Relaxed structures: CdS

In CdS, a fraction x of the Cd atoms was replaced by Hg. Every composition used one cell of 8 atoms with 4 of these sites, and the atoms and the lattice relaxed.

Cd3HgS4 (Cm), relaxed in PBEsol (VASP):
{"group": "Cm", "cell": {"a": 15.267, "b": 4.141, "c": 7.163, "beta": 117.98}, "sites": [["Cd", "2a", 0.0006, 0, 0.3329], ["Cd", "2a", 0.2496, 0.5, 0.4168], ["Cd", "2a", 0.4998, 0, 0.8337], ["Hg", "2a", 0.2493, 0, 0.916], ["S", "2a", 0.0602, 0, 0.727], ["S", "2a", 0.0619, 0.5, 0.2284], ["S", "2a", 0.3119, 0, 0.6433], ["S", "2a", 0.3127, 0.5, 0.1479]]}

CdHgS2 (Cm), relaxed in PBEsol (VASP):
{"group": "Cm", "cell": {"a": 15.295, "b": 4.151, "c": 7.17, "beta": 117.81}, "sites": [["Cd", "2a", 0.2508, 0, 0.9174], ["Cd", "2a", 0.4997, 0.5, 0.3315], ["Hg", "2a", 0.0009, 0.5, 0.8341], ["Hg", "2a", 0.2497, 0.5, 0.4173], ["S", "2a", 0.187, 0, 0.5226], ["S", "2a", 0.1895, 0.5, 0.0209], ["S", "2a", 0.438, 0, 0.1064], ["S", "2a", 0.4384, 0.5, 0.6037]]}

CdHgS2 (Cm), relaxed in PBE (SIESTA):
{"group": "Cm", "cell": {"a": 15.573, "b": 4.245, "c": 7.309, "beta": 117.88}, "sites": [["Cd", "2a", 0.2526, 0, 0.9198], ["Cd", "2a", 0.4993, 0.5, 0.3336], ["Hg", "2a", 0.0009, 0.5, 0.831], ["Hg", "2a", 0.2473, 0.5, 0.4144], ["S", "2a", 0.187, 0, 0.5239], ["S", "2a", 0.1901, 0.5, 0.0192], ["S", "2a", 0.4371, 0.5, 0.6035], ["S", "2a", 0.4397, 0, 0.1086]]}

CdHg3S4 (Cm), relaxed in PBEsol (VASP):
{"group": "Cm", "cell": {"a": 15.344, "b": 4.16, "c": 7.193, "beta": 117.94}, "sites": [["Cd", "2a", 0, 0.5, 0.8331], ["Hg", "2a", 0.2496, 0, 0.9168], ["Hg", "2a", 0.2513, 0.5, 0.418], ["Hg", "2a", 0.4998, 0.5, 0.3325], ["S", "2a", 0.1873, 0.5, 0.0212], ["S", "2a", 0.1884, 0, 0.5211], ["S", "2a", 0.4381, 0, 0.1031], ["S", "2a", 0.4396, 0.5, 0.6082]]}

CdHg3S4 (Cm), relaxed in PBE (SIESTA):
{"group": "Cm", "cell": {"a": 15.605, "b": 4.258, "c": 7.347, "beta": 118.03}, "sites": [["Cd", "2a", 0.0014, 0.5, 0.8363], ["Hg", "2a", 0.2462, 0, 0.9108], ["Hg", "2a", 0.2529, 0.5, 0.4224], ["Hg", "2a", 0.498, 0.5, 0.3283], ["S", "2a", 0.188, 0, 0.5187], ["S", "2a", 0.189, 0.5, 0.0244], ["S", "2a", 0.4368, 0, 0.1014], ["S", "2a", 0.4416, 0.5, 0.6116]]}
